Orthorhombic Ta2Co5Ga2Ge3 from first principles

The starting structure is that of V2Al5Ge5 (Cmcm), with Al replaced by Co, V replaced by Ta, and the Ge on one of its sites replaced by Ga.

Method
VASP relaxed the atoms and the lattice in PBE, with PBE PAW potentials (Co, Ga_d, Ge_d, Ta_pv), a 520 eV cutoff, Gaussian smearing of 0.1 eV and 6×6×2 k-points along the computed cell's own vectors. The spins are collinear and spin–orbit coupling is left out, so no moment has an orbital part. An atom's moment is the part within a sphere round it, so the atoms' moments needn't add up to the cell's.

Computing times, on virtual CPUs of a shared Intel Xeon server
Method | k-points | Work | Runs | Total CPU time
PBE (VASP) | 6×6×2 | 1 cell of 24 atoms, relaxed | 5 | 11 h
A total includes any relaxation, mostly from another method's geometry, and further runs for band edges, spin states, other properties or references, whose cells and meshes can differ.

A machine-learned potential finds that the relaxed structure, once disturbed, distorts and gains about 121 meV per atom or more. The atoms moved far, or the cell changed much in shape, as it relaxed. So its bonds may not be those of the starting structure. The PBE formation energy is against the pure elements, each relaxed by the same method, and has no fitted corrections. In a test on known compounds, such values lay typically 0.05 eV per atom from measured enthalpies, and over 0.18 in one case of ten. It doesn't show whether the crystal is stable against other compounds.

Structure
The crystal is orthorhombic, Cmcm (No. 63), with a = 5.366 Å, b = 10.097 Å, c = 12.542 Å. These and the sites are of the conventional cell, and the computed one has 24 atoms.

Element | Site | Position | Spin moment in PBE (μB)
Co | 4c | 0, 0.6980, 1/4 | 0.00
Co | 8f | 0, 0.3152, 0.0827 | 0.00
Co | 8f | 0, 0.0555, 0.0924 | 0.00
Ga | 8f | 0, 0.5623, 0.0873 | 0.00
Ge | 4c | 0, 0.1882, 1/4 | 0.00
Ge | 8f | 0, 0.1781, 0.5750 | 0.00
Ta | 8g | 0.2517, 0.4355, 1/4 | 0.00

Results
Property | Method and value
Net spin moment of the 24-atom cell | PBE gives 0.00 μB
Formation energy | PBE gives −0.041 eV/atom
Volume | PBE gives 14.16 Å³ per atom

In PBE the state given has no atom with a moment of 0.1 μB or more, and no gap or one of under 0.1 eV. Its spins started with sizes of 2.5 μB on Co. The crystal was first relaxed from a start with parallel spins, and two other patterns of signs were then tried at that geometry. Both ended with much the same moments as the first. An order that wasn't tried may lie lower. The relaxation kept the symmetry of the atoms and their starting spins. Any distortions of under 0.02 Å were then averaged out.